Relaxed structures: ZrHf3Si4

In ZrHf3Si4 at 2 GPa, every Hf atom was replaced by Nb or Ta. Each began in the structure of ZrHf3Si4, and the atoms and the lattice relaxed at 2 GPa within its symmetry.

ZrHf3Si4 (Pm), at 2 GPa, relaxed in r2SCAN (VASP):
{"group": "Pm", "cell": {"a": 5.224, "b": 3.76, "c": 6.868, "beta": 90.12}, "sites": [["Hf", "1a", 0.8747, 0, 0.1754], ["Hf", "1b", 0.1253, 0.5, 0.825], ["Hf", "1b", 0.374, 0.5, 0.3237], ["Si", "1a", 0.1385, 0, 0.5419], ["Si", "1a", 0.3606, 0, 0.0436], ["Si", "1b", 0.6384, 0.5, 0.959], ["Si", "1b", 0.8625, 0.5, 0.4555], ["Zr", "1a", 0.6261, 0, 0.6758]]}

ZrNb3Si4 (Pm), at 2 GPa, relaxed in r2SCAN (VASP):
{"group": "Pm", "cell": {"a": 5.087, "b": 3.737, "c": 6.608, "beta": 90.72}, "sites": [["Nb", "1a", 0.8716, 0, 0.1776], ["Nb", "1b", 0.1269, 0.5, 0.8215], ["Nb", "1b", 0.3752, 0.5, 0.324], ["Si", "1a", 0.1371, 0, 0.5393], ["Si", "1a", 0.3567, 0, 0.0478], ["Si", "1b", 0.6388, 0.5, 0.9643], ["Si", "1b", 0.8659, 0.5, 0.4491], ["Zr", "1a", 0.6279, 0, 0.6764]]}

ZrTa3Si4 (Pm), at 2 GPa, relaxed in r2SCAN (VASP):
{"group": "Pm", "cell": {"a": 5.037, "b": 3.775, "c": 6.543, "beta": 90.76}, "sites": [["Si", "1a", 0.1373, 0, 0.5396], ["Si", "1a", 0.3587, 0, 0.0468], ["Si", "1b", 0.637, 0.5, 0.964], ["Si", "1b", 0.8661, 0.5, 0.4499], ["Ta", "1a", 0.8728, 0, 0.1761], ["Ta", "1b", 0.1254, 0.5, 0.8245], ["Ta", "1b", 0.374, 0.5, 0.3225], ["Zr", "1a", 0.6287, 0, 0.6766]]}

ZrTa3Si4 (Pm), at 2 GPa, relaxed in LDA (VASP):
{"group": "Pm", "cell": {"a": 5.008, "b": 3.739, "c": 6.479, "beta": 90.72}, "sites": [["Si", "1a", 0.1391, 0, 0.5405], ["Si", "1a", 0.3568, 0, 0.0471], ["Si", "1b", 0.6391, 0.5, 0.9629], ["Si", "1b", 0.864, 0.5, 0.4498], ["Ta", "1a", 0.8724, 0, 0.1758], ["Ta", "1b", 0.126, 0.5, 0.8247], ["Ta", "1b", 0.3734, 0.5, 0.3231], ["Zr", "1a", 0.6292, 0, 0.6762]]}
